Orthorhombic ZrVSi4 from first principles

This crystal was derived from ZrTiSi4 (F222; itself made from TiSi2 by substitution) by replacing Ti by V.

Structure relaxed by PBEsol in the program GPAW. Relaxed separately: the machine-learned potential PET-OMat-S.

Computing times, on virtual CPUs of a shared server
Method | k-points | One run
PBEsol (GPAW) | 10×10×10 | 2.9 min on 6 CPUs
PET-OMat-S | n/a | under 1 s on 1 CPU
One run is the wall time to compute the 6-atom cell from scratch, at fixed geometry with those k-points, plus any analysis of its bands, orbitals and charges, which differs between methods.

The density of states is a broadened average over interpolated bands, and can be 20% or more from the value at the Fermi level itself.

Method | Formation energy (eV/atom) | Volume per atom (Å³) | Bulk modulus (GPa) | Density of states at E_F (states/eV per atom)
PBEsol | −0.539 | 14.43 | n/a | 0.30
PET-OMat-S | −0.428 | 14.76 | 143 | n/a

It has no band gap in PBEsol, and the states at the Fermi level are mainly V d.

At 0 K, PET-OMat-S finds no imaginary vibration in a supercell of 48 atoms.

The crystal is orthorhombic, F222 (No. 22), with a = 4.828 Å, b = 8.301 Å, c = 8.642 Å. Its sites are Si 8f (0, 0.157, 0), 8i (1/4, 0.091, 1/4); V 4b (0, 0, 1/2); Zr 4d (1/4, 1/4, 3/4).